BaCa2Zn (P4/mmm)

BaCa2Zn was built from BaCa2Mg (P4/mmm) by replacing Mg by Zn.

We optimised the atoms and lattice with plane-wave r2SCAN in our DFT code, keeping the symmetry. For comparison we relaxed it with the hybrid HSE06 (our DFT code).

Computing times, on virtual CPUs of a shared AMD EPYC server
Method | k-points | One run
r2SCAN (our DFT code) | 10×10×4 | 49 s on 1 CPU
r2SCAN+SOC (our DFT code) | 10×10×4 | 92 s on 1 CPU
HSE06 (our DFT code) | 8×8×3 | 56 s on 2 CPUs
HISS+SOC (our DFT code) | 8×8×3 | 2.3 min on 8 CPUs
One run is the wall time to compute the 4-atom cell from scratch, at fixed geometry with those k-points, plus any analysis of its bands, orbitals and charges, which differs between methods.

The plasma energy is the unscreened one, from the bands' slopes on the Fermi surface, which was sampled on a fine grid of its own, and not on the k-mesh. It is not the plasmon's energy, which is shifted by transitions between bands. Among metals that have been measured, Drude fits to optical data mostly come within 10% of such values for simple and noble metals. They are up to about 40% lower for transition metals and their compounds, and lower still for strongly correlated ones. The mean over directions is a root mean square. The product ρλ of resistivity and mean free path follows from the Fermi surface alone, which was sampled on a fine grid of its own, and not on the k-mesh. It assumes one mean free path λ for all electrons, and gives neither ρ nor λ by itself. The smaller it is, the less resistivity a thin film's or wire's surfaces add. As a guide to real films it is rough: among metals that have been measured, fits to resistivity against thickness match it for some, and are larger for most, at times tenfold. The mean over directions is a harmonic one. HSE06 tends to make a metal's bands too wide and its moments too large, so a GGA is often nearer to measurement.

{"space_group": "P4/mmm (No. 123)", "abc_angstrom": [3.807, 3.807, 10.356], "angles": [90, 90, 90], "sites": [["Zn", "1b", 0, 0, 0.5], ["Ca", "2h", 0.5, 0.5, 0.3311], ["Ba", "1a", 0, 0, 0]]}

Method | Formation energy (eV/atom) | Volume per atom (Å³) | Drude plasma energy (mean over directions), in eV | Resistivity times mean free path, ρλ (mean over directions), in 10⁻¹⁶ Ω m²
r2SCAN | −0.079 | 37.53 | 3.39 | 20.0
HSE06 | −0.055 | 38.95 | n/a | n/a

It has no band gap in r2SCAN. It has none in HSE06 or HISS+SOC either. Local-orbital LDA in the program SIESTA disagrees on the volume per atom, giving 31.25 Å³.

At 0 K, PBEsol in our DFT code finds an imaginary vibration in a supercell of 72 atoms, which may only come from too few k-points, though PBEsol in the program VASP finds no imaginary vibration at the zone centre.